Crystal record: TiPt2 (Cmcm)

TiPt2 was built from TiCu2 (Cmcm) by replacing Cu by Pt.

PBEsol: plane-wave DFT (our DFT code), gave the structure
MACE-MPA-0: machine-learned potential, relaxed for itself

Computing times, on virtual CPUs of a shared AMD EPYC server
Method | k-points | One run
PBEsol (our DFT code) | 9×9×8 | 51 s on 1 CPU
OFR2 (VASP) | 9×9×8 | not given
r2SCAN (our DFT code) | 9×9×8 | 48 s on 1 CPU
HSE06 (our DFT code) | 7×7×7 | 1.7 min on 4 CPUs
MACE-MPA-0 | n/a | under 1 s on 1 CPU
One run is the wall time to compute the 6-atom cell from scratch, at fixed geometry with those k-points, plus any analysis of its bands, orbitals and charges, which differs between methods.

The plasma energy is the unscreened one, from the bands' slopes on the Fermi surface, which was sampled on a fine grid of its own, and not on the k-mesh. It is not the plasmon's energy, which is shifted by transitions between bands. Among metals that have been measured, Drude fits to optical data mostly come within 10% of such values for simple and noble metals. They are up to about 40% lower for transition metals and their compounds, and lower still for strongly correlated ones. The mean over directions is a root mean square. Spin-orbit coupling can matter with Pt: in tests on metals with 5d elements, it lowered the plasma energy by 5% typically and 17% at most. The resistivity is only the part that phonons cause in a perfect, ordered crystal, by the Boltzmann equation with harmonic phonons and no thermal expansion. In tests, half of 74 compounds measured 1.1 to 2 times r2SCAN's value, or 1.2 to 2.1 times PBEsol's, in part from their defects. A quarter measured more, carbides often several times as much, and a few about a third less than was computed. Spin-orbit coupling is left out, and can matter with Pt: in tests with Ta, W, Re, Ir and Pt, leaving it out put the resistivity 4 to 36% low. With a mean free path under about 3 nm a real metal's resistivity begins to saturate. That is left out, and may be why PBEsol puts titanium's and vanadium's about 25% high. The mean over directions is the inverse of the mean conductivity, and is near a polycrystal's value.

Method | Formation energy (eV/atom) | Volume per atom (Å³) | Resistivity from phonons at 300 K (mean over directions), in μΩ cm | Drude plasma energy (mean over directions), in eV
PBEsol | −0.871 | 15.12 | 64.2 | 3.99
MACE-MPA-0 | −0.884 | 15.59 | n/a | n/a

It has no band gap in PBEsol, and the states at the Fermi level are mainly Ti d and Pt d. It has none in HSE06 either. With a finer grid through the Fermi surface, PBEsol gives a Drude plasma energy (mean over directions) of 4.07 eV.

At 0 K, PBEsol finds no imaginary vibration in a supercell of 162 atoms.

The crystal is orthorhombic, Cmcm (No. 63), with a = 8.375 Å, b = 4.764 Å, c = 4.548 Å. Its sites are Ti 4c (0, 0.212, 3/4); Pt 8g (0.163, 0.313, 1/4).